Relaxed structures: BiSbTe3

One point defect at a time was put into a sheet of BiSbTe3: Sb vacancy; Te vacancy (next to 2 Bi and 1 Sb); Sb-on-Te antisite (next to 4 Bi and 2 Sb). The perfect cell has 20 atoms. Its lattice was held, and the atoms relaxed.

A neutral Sb vacancy in a sheet of BiSbTe3, 20-atom cell, spin-polarized, relaxed in PBEsol (GPAW) (doubtful: the cell, or its vacuum, may be too small for this result):
19
Lattice="-8.5585 0 0 4.2793 -7.4346 0 0 0 20.5104" pbc="T T F"
Te 0 -2.628 6.492
Te -2.202 -6.165 6.574
Te 2.202 -6.165 6.574
Te -4.279 -2.705 6.58
Sb 0 -5.046 8.14
Bi -6.432 -1.289 8.213
Bi -2.127 -1.289 8.213
Sb -4.279 -5.015 8.492
Te -2.105 -3.78 10.197
Te 2.105 -3.78 10.197
Te -4.279 -0.055 10.231
Te 0 -0.081 10.243
Sb -4.279 -2.604 12.003
Bi -2.014 -6.108 12.321
Bi 2.014 -6.108 12.321
Te 0 -4.521 13.724
Te -4.279 -4.887 13.944
Te -5.651 -1.101 14.213
Te -2.908 -1.101 14.213

A neutral Te vacancy (next to 2 Bi and 1 Sb) in a sheet of BiSbTe3, 20-atom cell, relaxed in PBEsol (GPAW):
19
Lattice="-8.5585 0 0 4.2793 -7.4346 0 0 0 20.5104" pbc="T T F"
Te -2.089 -6.132 6.581
Te 2.089 -6.132 6.581
Te -4.279 -2.554 6.558
Te 0 -2.648 6.551
Sb -4.279 -4.927 8.197
Bi -6.472 -1.239 8.237
Bi -2.086 -1.239 8.237
Sb 0 -4.99 8.378
Te -6.392 -3.742 10.238
Te -2.167 -3.742 10.238
Te -4.279 -0.061 10.252
Te -4.279 -7.4 10.381
Sb 0 -2.388 12.063
Bi -1.9 -6.118 12.308
Bi 1.9 -6.118 12.308
Sb -4.279 -2.54 12.321
Te -4.279 -4.939 13.94
Te -6.439 -1.287 13.873
Te -2.119 -1.287 13.873

A neutral Sb-on-Te antisite (next to 4 Bi and 2 Sb) in a sheet of BiSbTe3, 20-atom cell, spin-polarized, relaxed in PBEsol (GPAW):
20
Lattice="-8.5585 0 0 4.2793 -7.4346 0 0 0 20.5104" pbc="T T F"
Te 0 -2.574 6.541
Te -2.142 -6.112 6.599
Te 2.142 -6.112 6.599
Te -4.279 -2.608 6.572
Sb -4.279 -5.002 8.335
Sb 0 -4.947 8.296
Bi -6.449 -1.233 8.274
Bi -2.11 -1.233 8.274
Te -2.14 -3.717 10.255
Te 2.14 -3.717 10.255
Te -4.279 0 10.255
Sb 0 0 10.255
Bi -2.169 -6.202 12.236
Bi 2.169 -6.202 12.236
Sb -4.279 -2.488 12.215
Sb 0 -2.432 12.175
Te 0 -4.827 13.939
Te -6.421 -1.323 13.912
Te -2.137 -1.323 13.912
Te -4.279 -4.861 13.969
